Crystal record: MgCdPb2P4 (I-4)

This crystal was derived from CdSiP2 (I-42d) by replacing 50% of the Cd by Mg in an ordered pattern, then replacing Si by Pb.

Method
Structure relaxed by r2SCAN in our DFT code. Also run on that structure: the hybrid HSE06 (our DFT code). Relaxed separately: PBEsol (our DFT code).

Computing times, on virtual CPUs of a shared AMD EPYC server
Method | k-points | One run
r2SCAN (our DFT code) | 7×7×7 | 1.9 min on 1 CPU
PBEsol (our DFT code) | 7×7×7 | 52 s on 1 CPU
SCAN (VASP) | 7×7×7 | not given
HSE06 (our DFT code) | 4×4×4 | 54 s on 2 CPUs
HISS (our DFT code) | 4×4×4 | 58 s on 2 CPUs
One run is the wall time to compute the 8-atom cell from scratch, at fixed geometry with those k-points, plus any analysis of its bands, orbitals and charges, which differs between methods.

Spin-orbit coupling is left out of the properties listed below, though the crystal holds Pb. The formation energy's elemental references include orthorhombic P.

Structure
data_MgCdPb2P4
_symmetry_space_group_name_H-M 'I-4'
_symmetry_Int_Tables_number 82
_cell_length_a 5.992
_cell_length_b 5.992
_cell_length_c 11.925
_cell_angle_alpha 90
_cell_angle_beta 90
_cell_angle_gamma 90
loop_
_atom_site_label
_atom_site_fract_x
_atom_site_fract_y
_atom_site_fract_z
Pb1 0.5 0 0.25
Pb2 0 0 0.5
P1 0.2475 0.2582 0.3739
Mg1 0 0.5 0.25
Cd1 0 0 0

Mg has 4 P at 2.55 Å; Cd has 4 P at 2.58 Å.

Properties
Property | Method and value
Band gap (eV) | r2SCAN gives 0.31, HSE06 gives 0.62, PBEsol gives 0.00
Formation energy (eV/atom) | r2SCAN gives −0.109, PBEsol gives 0.017
Volume per atom (Å³) | r2SCAN gives 26.76, PBEsol gives 26.36
Bulk modulus (GPa) | PBEsol gives 55
Harmonic-mean electron mass (m_e) | r2SCAN gives 0.037
Harmonic-mean hole mass (m_e) | r2SCAN gives 0.10

In r2SCAN the valence edge is mainly P p; the conduction edge is mainly P p, P s and Pb s. The hybrid HISS in our DFT code disagrees on the band gap, giving 0.93 eV.

Stability
At 0 K, PBEsol finds no imaginary vibration at the zone centre.